Relaxed structures: Ti2MoAu

In Ti2MoAu, every Ti atom was replaced by V, Zr or Hf. Each began in the structure of Ti2MoAu, and the atoms and the lattice relaxed within its symmetry.

Ti2MoAu (P4/mmm), relaxed in mBEEF (VASP):
{"group": "P4/mmm", "cell": {"a": 3.223, "c": 6.148}, "sites": [["Au", "1d", 0.5, 0.5, 0.5], ["Mo", "1c", 0.5, 0.5, 0], ["Ti", "2g", 0, 0, 0.2353]]}

Ti2MoAu (P4/mmm), relaxed in HSEsol (our DFT code):
{"group": "P4/mmm", "cell": {"a": 3.193, "c": 6.186}, "sites": [["Au", "1d", 0.5, 0.5, 0.5], ["Mo", "1c", 0.5, 0.5, 0], ["Ti", "2g", 0, 0, 0.229]]}

V2MoAu (P4/mmm), relaxed in r2SCAN+SOC (our DFT code):
{"group": "P4/mmm", "cell": {"a": 3.144, "c": 5.987}, "sites": [["Au", "1d", 0.5, 0.5, 0.5], ["Mo", "1c", 0.5, 0.5, 0], ["V", "2g", 0, 0, 0.2281]]}

V2MoAu (P4/mmm), relaxed in HSEsol (our DFT code):
{"group": "P4/mmm", "cell": {"a": 3.107, "c": 5.937}, "sites": [["Au", "1d", 0.5, 0.5, 0.5], ["Mo", "1c", 0.5, 0.5, 0], ["V", "2g", 0, 0, 0.2259]]}

Zr2MoAu (P4/mmm), relaxed in mBEEF (VASP):
{"group": "P4/mmm", "cell": {"a": 3.398, "c": 6.535}, "sites": [["Au", "1d", 0.5, 0.5, 0.5], ["Mo", "1c", 0.5, 0.5, 0], ["Zr", "2g", 0, 0, 0.2364]]}

Zr2MoAu (P4/mmm), relaxed in HSEsol (our DFT code):
{"group": "P4/mmm", "cell": {"a": 3.384, "c": 6.514}, "sites": [["Au", "1d", 0.5, 0.5, 0.5], ["Mo", "1c", 0.5, 0.5, 0], ["Zr", "2g", 0, 0, 0.2337]]}

Hf2MoAu (P4/mmm), relaxed in PBEsol (our DFT code):
{"group": "P4/mmm", "cell": {"a": 3.361, "c": 6.47}, "sites": [["Au", "1d", 0.5, 0.5, 0.5], ["Hf", "2g", 0, 0, 0.2362], ["Mo", "1c", 0.5, 0.5, 0]]}

Hf2MoAu (P4/mmm), relaxed in AM05 (VASP):
{"group": "P4/mmm", "cell": {"a": 3.353, "c": 6.452}, "sites": [["Au", "1d", 0.5, 0.5, 0.5], ["Hf", "2g", 0, 0, 0.2363], ["Mo", "1c", 0.5, 0.5, 0]]}

Hf2MoAu (P4/mmm), relaxed in r2SCAN+SOC (our DFT code):
{"group": "P4/mmm", "cell": {"a": 3.387, "c": 6.498}, "sites": [["Au", "1d", 0.5, 0.5, 0.5], ["Hf", "2g", 0, 0, 0.2371], ["Mo", "1c", 0.5, 0.5, 0]]}

Hf2MoAu (P4/mmm), relaxed in mBEEF (VASP):
{"group": "P4/mmm", "cell": {"a": 3.36, "c": 6.43}, "sites": [["Au", "1d", 0.5, 0.5, 0.5], ["Hf", "2g", 0, 0, 0.2361], ["Mo", "1c", 0.5, 0.5, 0]]}

Hf2MoAu (P4/mmm), relaxed in HSE06 (our DFT code):
{"group": "P4/mmm", "cell": {"a": 3.387, "c": 6.574}, "sites": [["Au", "1d", 0.5, 0.5, 0.5], ["Hf", "2g", 0, 0, 0.2321], ["Mo", "1c", 0.5, 0.5, 0]]}

Hf2MoAu (P4/mmm), relaxed in HSEsol (our DFT code):
{"group": "P4/mmm", "cell": {"a": 3.364, "c": 6.482}, "sites": [["Au", "1d", 0.5, 0.5, 0.5], ["Hf", "2g", 0, 0, 0.2334], ["Mo", "1c", 0.5, 0.5, 0]]}

V2MoAu (P4/mmm), held on the lattice of Ti2MoAu, relaxed in r2SCAN+SOC (our DFT code):
{"group": "P4/mmm", "cell": {"a": 3.232, "c": 6.195}, "sites": [["Au", "1d", 0.5, 0.5, 0.5], ["Mo", "1c", 0.5, 0.5, 0], ["V", "2g", 0, 0, 0.2237]]}

V2MoAu (P4/mmm), held on the lattice of Ti2MoAu, relaxed in mBEEF (VASP):
{"group": "P4/mmm", "cell": {"a": 3.223, "c": 6.149}, "sites": [["Au", "1d", 0.5, 0.5, 0.5], ["Mo", "1c", 0.5, 0.5, 0], ["V", "2g", 0, 0, 0.2272]]}

V2MoAu (P4/mmm), held on the lattice of Ti2MoAu, relaxed in HSEsol (our DFT code):
{"group": "P4/mmm", "cell": {"a": 3.193, "c": 6.186}, "sites": [["Au", "1d", 0.5, 0.5, 0.5], ["Mo", "1c", 0.5, 0.5, 0], ["V", "2g", 0, 0, 0.2199]]}
